Relaxed structures: InGaSSe

In InGaSSe, a fraction x of the Ga atoms was replaced by Al. Every composition used one cell of 8 atoms with 2 of these sites, and the atoms and the lattice relaxed.

InGaSSe (Pm), relaxed in HSE06+D3 (VASP):
{"group": "Pm", "cell": {"a": 6.634, "b": 3.809, "c": 8.543, "beta": 105.85}, "sites": [["Ga", "1a", 0.0978, 0, 0.3156], ["Ga", "1a", 0.9919, 0, 0.0116], ["In", "1b", 0.5025, 0.5, 0.9954], ["In", "1b", 0.6198, 0.5, 0.3292], ["S", "1a", 0.6371, 0, 0.86], ["S", "1b", 0.1055, 0.5, 0.8907], ["Se", "1a", 0.855, 0, 0.4862], ["Se", "1b", 0.3057, 0.5, 0.4574]]}

InGaSSe (Pm), relaxed in rVV10 (our DFT code):
{"group": "Pm", "cell": {"a": 6.777, "b": 3.893, "c": 8.368, "beta": 106.45}, "sites": [["Ga", "1a", 0.1005, 0, 0.3214], ["Ga", "1a", 0.9917, 0, 0.0065], ["In", "1b", 0.4995, 0.5, 0.9879], ["In", "1b", 0.6201, 0.5, 0.335], ["S", "1a", 0.6346, 0, 0.8477], ["S", "1b", 0.1011, 0.5, 0.8787], ["Se", "1a", 0.8584, 0, 0.4981], ["Se", "1b", 0.3094, 0.5, 0.4709]]}

InGaSSe (Pm), relaxed in r2SCAN+D3(BJ) (our DFT code):
{"group": "Pm", "cell": {"a": 6.634, "b": 3.806, "c": 8.394, "beta": 106.08}, "sites": [["Ga", "1a", 0.098, 0, 0.318], ["Ga", "1a", 0.9915, 0, 0.0103], ["In", "1b", 0.5019, 0.5, 0.9921], ["In", "1b", 0.6203, 0.5, 0.3313], ["S", "1a", 0.6365, 0, 0.8535], ["S", "1b", 0.1036, 0.5, 0.8863], ["Se", "1a", 0.8568, 0, 0.4922], ["Se", "1b", 0.3068, 0.5, 0.4625]]}

InGaSSe (Pm), relaxed in SCAN+rVV10 (VASP):
{"group": "Pm", "cell": {"a": 6.621, "b": 3.81, "c": 8.413, "beta": 106.54}, "sites": [["Ga", "1a", 0.1007, 0, 0.3175], ["Ga", "1a", 0.9874, 0, 0.0102], ["In", "1b", 0.4984, 0.5, 0.9935], ["In", "1b", 0.625, 0.5, 0.3302], ["S", "1a", 0.6302, 0, 0.8538], ["S", "1b", 0.099, 0.5, 0.8862], ["Se", "1a", 0.8619, 0, 0.4929], ["Se", "1b", 0.3127, 0.5, 0.4619]]}

In2AlGaS2Se2 (Pm), relaxed in HSE06+D3 (VASP):
{"group": "Pm", "cell": {"a": 6.609, "b": 3.804, "c": 8.607, "beta": 105.83}, "sites": [["Al", "1a", 0.1012, 0, 0.3257], ["Ga", "1a", 0.9931, 0, 0.0175], ["In", "1b", 0.4978, 0.5, 0.9898], ["In", "1b", 0.6217, 0.5, 0.3215], ["S", "1a", 0.6368, 0, 0.8599], ["S", "1b", 0.1023, 0.5, 0.8906], ["Se", "1a", 0.853, 0, 0.4854], ["Se", "1b", 0.3095, 0.5, 0.4557]]}

In2AlGaS2Se2 (Pm), relaxed in rVV10 (our DFT code):
{"group": "Pm", "cell": {"a": 6.748, "b": 3.883, "c": 8.409, "beta": 106.39}, "sites": [["Al", "1a", 0.1048, 0, 0.334], ["Ga", "1a", 0.9939, 0, 0.0152], ["In", "1b", 0.4929, 0.5, 0.9798], ["In", "1b", 0.6222, 0.5, 0.3254], ["S", "1a", 0.6351, 0, 0.8473], ["S", "1b", 0.0969, 0.5, 0.8783], ["Se", "1a", 0.8569, 0, 0.4973], ["Se", "1b", 0.3129, 0.5, 0.4689]]}

In2AlGaS2Se2 (Pm), relaxed in r2SCAN+D3(BJ) (our DFT code):
{"group": "Pm", "cell": {"a": 6.613, "b": 3.805, "c": 8.443, "beta": 106.03}, "sites": [["Al", "1a", 0.1026, 0, 0.3295], ["Ga", "1a", 0.9928, 0, 0.0162], ["In", "1b", 0.4959, 0.5, 0.9855], ["In", "1b", 0.6222, 0.5, 0.3231], ["S", "1a", 0.6363, 0, 0.8533], ["S", "1b", 0.0997, 0.5, 0.8851], ["Se", "1a", 0.8542, 0, 0.4915], ["Se", "1b", 0.3117, 0.5, 0.4619]]}

In2AlGaS2Se2 (Pm), relaxed in SCAN+rVV10 (VASP):
{"group": "Pm", "cell": {"a": 6.598, "b": 3.801, "c": 8.455, "beta": 105.87}, "sites": [["Al", "1a", 0.1021, 0, 0.3309], ["Ga", "1a", 0.9966, 0, 0.0192], ["In", "1b", 0.4964, 0.5, 0.9849], ["In", "1b", 0.62, 0.5, 0.3191], ["S", "1a", 0.6387, 0, 0.855], ["S", "1b", 0.1001, 0.5, 0.8852], ["Se", "1a", 0.8501, 0, 0.4899], ["Se", "1b", 0.3113, 0.5, 0.462]]}

In2AlGaS2Se2 (Pm), relaxed in rev-vdW-DF2 (CP2K):
{"group": "Pm", "cell": {"a": 6.696, "b": 3.845, "c": 8.425, "beta": 105.6}, "sites": [["Al", "1a", 0.1002, 0, 0.3342], ["Ga", "1a", 0.004, 0, 0.0185], ["In", "1b", 0.4972, 0.5, 0.9801], ["In", "1b", 0.6138, 0.5, 0.3215], ["S", "1a", 0.6446, 0, 0.85], ["S", "1b", 0.1014, 0.5, 0.8774], ["Se", "1a", 0.8467, 0, 0.4941], ["Se", "1b", 0.3074, 0.5, 0.4704]]}

InAlSSe (Pm), relaxed in HSE06+D3 (VASP):
{"group": "Pm", "cell": {"a": 6.594, "b": 3.791, "c": 8.661, "beta": 105.64}, "sites": [["Al", "1a", 0.0994, 0, 0.3195], ["Al", "1a", 0.9892, 0, 0.0052], ["In", "1b", 0.5045, 0.5, 0.9985], ["In", "1b", 0.6197, 0.5, 0.3278], ["S", "1a", 0.6369, 0, 0.8616], ["S", "1b", 0.1052, 0.5, 0.8918], ["Se", "1a", 0.8546, 0, 0.4849], ["Se", "1b", 0.306, 0.5, 0.457]]}

InAlSSe (Pm), relaxed in rVV10 (our DFT code):
{"group": "Pm", "cell": {"a": 6.736, "b": 3.865, "c": 8.458, "beta": 106.16}, "sites": [["Al", "1a", 0.1016, 0, 0.3233], ["Al", "1a", 0.989, 0, 0.9992], ["In", "1b", 0.502, 0.5, 0.9916], ["In", "1b", 0.619, 0.5, 0.335], ["S", "1a", 0.6369, 0, 0.8499], ["S", "1b", 0.1006, 0.5, 0.8808], ["Se", "1a", 0.8594, 0, 0.4963], ["Se", "1b", 0.307, 0.5, 0.47]]}

InAlSSe (Pm), relaxed in rev-vdW-DF2 (CP2K):
{"group": "Pm", "cell": {"a": 6.677, "b": 3.83, "c": 8.472, "beta": 106.02}, "sites": [["Al", "1a", 0.1011, 0, 0.3239], ["Al", "1a", 0.9889, 0, 0.0011], ["In", "1b", 0.5024, 0.5, 0.9923], ["In", "1b", 0.6192, 0.5, 0.3327], ["S", "1a", 0.6367, 0, 0.8491], ["S", "1b", 0.1001, 0.5, 0.8801], ["Se", "1a", 0.8587, 0, 0.4967], ["Se", "1b", 0.3084, 0.5, 0.4703]]}
